Computed properties of NbCo6Cu (P4/mmm)

This crystal was modelled from TiCo6Cu (P4/mmm; itself made from TiAl3 by substitution) by replacing Ti by Nb.

The geometry is from PBEsol (VASP, 500 eV cutoff) under symmetry constraints. Single-point runs followed with r2SCAN-L (VASP). Values from the machine-learned potential SevenNet-0 and r2SCAN (VASP) follow a separate relaxation.

Computing times, on virtual CPUs of a shared Intel Xeon server
Method | k-points | One run
PBEsol (VASP) | 11×11×6 | 1.8 min on 8 CPUs
r2SCAN (VASP) | 11×11×6 | 4.7 min on 16 CPUs
r2SCAN-L (VASP) | 11×11×6 | 20 min on 8 CPUs
SevenNet-0 | n/a | under 1 s on 1 CPU
One run is the wall time to compute the 8-atom cell from scratch, at fixed geometry with those k-points, plus any analysis of its bands, orbitals and charges, which differs between methods.

r2SCAN-L is an orbital-free form of r2SCAN, which takes the density's Laplacian in place of the kinetic energy density. The density of states is a broadened average over interpolated bands, and can be 20% or more from the value at the Fermi level itself. The spins were started parallel, and another order may lie lower.

Tetragonal, P4/mmm (No. 123), with a = 3.567 Å, c = 7.043 Å
Nb 1a (0, 0, 0)
Co 4i (0, 1/2, 0.261), 1c (1/2, 1/2, 0), 1d (1/2, 1/2, 1/2)
Cu 1b (0, 0, 1/2)

Property | PBEsol | SevenNet-0 | r2SCAN | r2SCAN-L
Formation energy (eV/atom) | 0.004 | −0.026 | 0.056 | n/a
Spin moment per atom (μB) | 0.89 | n/a | 0.94 | 0.91
Volume per atom (Å³) | 11.20 | 11.66 | 11.55 | n/a
Bulk modulus (GPa) | n/a | 185 | n/a | n/a
Density of states at E_F (states/eV per atom) | 1.05 | n/a | 0.67 | 0.87

It has no band gap in PBEsol, and the states at the Fermi level are mainly Co d.

At 0 K, SevenNet-0 finds no imaginary vibration in a supercell of 32 atoms.